Monoclinic AuInI4 from first principles

The starting structure is that of CdCl2 (R-3m), with Cd replaced by equal parts of Au and In and Cl replaced by I in one ordered arrangement.

Method
Structure relaxed by PBE+D3(BJ) in the program VASP. Also run on that structure: the hybrid HSE06@PBE (GPAW). Relaxed separately: the machine-learned potential MACE-MPA-0+D3(BJ).

Computing times, on virtual CPUs of a shared server
Method | k-points | One run
PBE+D3(BJ) (VASP) | 6×6×3 | not given
HSE06@PBE (GPAW) | 3×3×2 | 99 s on 2 CPUs
MACE-MPA-0+D3(BJ) | n/a | under 1 s on 1 CPU
One run is the wall time to compute the 6-atom cell from scratch, at fixed geometry with those k-points, plus any analysis of its bands, orbitals and charges, which differs between methods.

A machine-learned potential finds that this structure, once disturbed, distorts and gains at least 63 meV per atom. The HSE06@PBE k-mesh misses a band edge, which was reached by a step of 0.45 eV along the PBE+D3(BJ) bands. Spin-orbit coupling is left out of the properties listed below, though the crystal holds I. The formation energy's elemental references include the I2 molecule. A review of the runs doubts the band gap from HSE06@PBE (GPAW), as the step to a band edge, which was taken from another method's bands, may not hold here.

Structure
The crystal is monoclinic (C2/m). Its primitive cell in extended XYZ format, in Å:
6
Lattice="6.8301 -2.1097 0.0414 6.8301 2.1097 0.0414 -1.2748 0 7.2511" pbc="T T T"
In 0 0 0
I 11.215 0 4.657
I 7.509 0 6.529
I 4.876 0 0.804
I 1.17 0 2.676
Au 6.193 0 3.667

Stability
At 0 K, MACE-MPA-0+D3(BJ) finds it unstable, with imaginary vibration at the zone centre (down to 30i cm⁻¹).

Properties
Band gap (eV): PBE+D3(BJ) gives 0.14, HSE06@PBE gives 0.84
Formation energy (eV/atom): PBE+D3(BJ) gives −0.523, MACE-MPA-0+D3(BJ) gives −0.563
Volume per atom (Å³): PBE+D3(BJ) gives 34.87, MACE-MPA-0+D3(BJ) gives 34.49

Local-orbital BLYP+D3 in the program SIESTA disagrees on the volume per atom, giving 37.71 Å³.